SrMnPt (Pmc21)

The starting structure is that of NdPtGa (Pnma), with Ga replaced by Mn, and Nd replaced by Sr.

Method
VASP relaxed the atoms and the lattice in PBE, with PBE PAW potentials (Mn_pv, Sr_sv, Pt), a 520 eV cutoff, Gaussian smearing of 0.1 eV and 6×4×2 k-points along the computed cell's own vectors. The spins are collinear and spin–orbit coupling is left out, so no moment has an orbital part. An atom's moment is the part within a sphere round it, so the atoms' moments needn't add up to the cell's. In a test, such moments on V to Ni lay typically 0.2 to 0.4 μB from measured ordered moments. In a test, a search of spin orders like the one below ended with antiparallel spins for three in four known antiferromagnets, and with parallel ones for seven in eight ferromagnets.

Computing times, on virtual CPUs of a shared server
Method | k-points | Work | Runs | Total CPU time
PBE (VASP) | 6×4×2 | 1 cell of 24 atoms, relaxed | 10 | 14 h
A total includes any relaxation, mostly from another method's geometry, and further runs for band edges, spin states, other properties or references, whose cells and meshes can differ.

The PBE formation energy is against the pure elements, each relaxed by the same method, and has no fitted corrections. In a test on known compounds, such values lay typically 0.05 eV per atom from measured enthalpies, and over 0.18 in one case of ten. It doesn't show whether the crystal is stable against other compounds.

Structure
The crystal is orthorhombic (Pmc21). Its 24-atom cell in JSON:
{"lattice_angstrom": [[0.0, -4.3914, 0.0], [-7.5555, 0.0, 0.0], [0.0, 0.0, -16.607]], "species": ["Mn", "Mn", "Mn", "Mn", "Mn", "Mn", "Mn", "Mn", "Sr", "Sr", "Sr", "Sr", "Sr", "Sr", "Sr", "Sr", "Pt", "Pt", "Pt", "Pt", "Pt", "Pt", "Pt", "Pt"], "fractional": [[0.75, 0.8641, 0.7802], [0.75, 0.3641, 0.9698], [0.25, 0.1374, 0.7159], [0.25, 0.6374, 0.5341], [0.75, 0.8641, 0.2802], [0.75, 0.3641, 0.4698], [0.25, 0.1374, 0.2159], [0.25, 0.6374, 0.0341], [0.75, 0.978, 0.5893], [0.75, 0.478, 0.6607], [0.25, 0.0216, 0.9092], [0.25, 0.5216, 0.8408], [0.75, 0.978, 0.0893], [0.75, 0.478, 0.1607], [0.25, 0.0216, 0.4092], [0.25, 0.5216, 0.3408], [0.75, 0.7104, 0.945], [0.75, 0.2104, 0.805], [0.25, 0.2885, 0.557], [0.25, 0.7885, 0.693], [0.75, 0.7104, 0.445], [0.75, 0.2104, 0.305], [0.25, 0.2885, 0.057], [0.25, 0.7885, 0.193]]}

Spin moments in μB, in the same order of atoms:
PBE: 3.96 3.96 3.97 −3.97 −3.96 −3.96 −3.97 3.97 0.00 0.00 0.00 0.00 0.00 0.00 0.00 0.00 0.21 0.21 −0.16 0.16 −0.21 −0.21 0.16 −0.16

Results
Net spin moment of the 24-atom cell: PBE gives 0.00 μB
Formation energy: PBE gives −0.371 eV/atom
Volume: PBE gives 22.96 Å³ per atom

In PBE the state given has antiparallel spins that cancel, and no gap or one of under 0.1 eV. Its spins started with sizes of 4 μB on Mn. The cell was doubled to hold this order. The crystal was first relaxed from a start with parallel spins, and two other patterns of signs were then tried at that geometry. The lower lay 43 meV per atom of Mn below the first state, so it was relaxed in its turn and is the one given. The first had parallel spins, with a net moment of 36.60 μB for this cell. An order that wasn't tried may lie lower. The relaxation kept the symmetry of the atoms and their starting spins. Any distortions of under 0.02 Å were then averaged out. The crystal started in the space group Pnma and ended in Pmc21. That change may belong to this one state at 0 K, and need not be seen in a sample.